Orthorhombic BeHgMgSe3 from first principles

BeHgMgSe3 was modelled from BeHgZnTe3 (Imm2; itself made from ZnTe by substitution) by replacing Zn by Cd, then replacing Te by Se, then replacing Cd by Mg.

How was it computed?
The geometry is from HSE06 (our DFT code, 420 eV cutoff) under symmetry constraints. Values from r2SCAN (our DFT code) and the machine-learned potential PET-OMat-S follow a separate relaxation.

Computing times, on virtual CPUs of a shared AMD EPYC server
Method | k-points | One run
HSE06 (our DFT code) | 10×10×10 | 1.8 min on 16 CPUs
r2SCAN (our DFT code) | 10×10×10 | 3.7 min on 1 CPU
r2SCAN-L (VASP) | 10×10×10 | not given
r2SCAN+rVV10 (VASP) | 10×10×10 | not given
PBE0 (our DFT code) | 6×6×6 | 70 s on 4 CPUs
PET-OMat-S | n/a | under 1 s on 1 CPU
One run is the wall time to compute the 6-atom cell from scratch, at fixed geometry with those k-points, plus any analysis of its bands, orbitals and charges, which differs between methods.

Spin-orbit coupling is left out of the properties listed below, though the crystal holds Hg.

Where are the atoms?
The crystal is orthorhombic, Imm2 (No. 44), with a = 3.997 Å, b = 4.023 Å, c = 17.815 Å. Its sites are Be 2a (0, 0, 0.5020); Mg 2a (0, 0, 0.1574); Se 2b (0, 1/2, 0.2443), 2b (1/2, 0, 0.0673), 2b (1/2, 0, 0.4374); Hg 2a (0, 0, 0.8416).

What is known of its stability?
At 0 K, PET-OMat-S finds no imaginary vibration in a supercell of 24 atoms.

What does the calculation predict?
Property | HSE06 | r2SCAN | PET-OMat-S
Band gap (eV) | 1.90 | 1.46 | n/a
Formation energy (eV/atom) | −0.810 | −0.811 | −0.674
Volume per atom (Å³) | 23.88 | 23.94 | 24.56
Bulk modulus (GPa) | n/a | n/a | 51
Harmonic-mean electron mass (m_e) | n/a | 0.156 | n/a
Harmonic-mean hole mass (m_e) | n/a | 0.36 | n/a

In HSE06 the gap is direct. PBE0 typically makes a semiconductor's gap 0.5 eV too wide. The hybrid PBE0 in our DFT code disagrees on the band gap, giving 2.53 eV. Local-orbital PBEsol in the program GPAW disagrees on the band gap, giving 0.90 eV.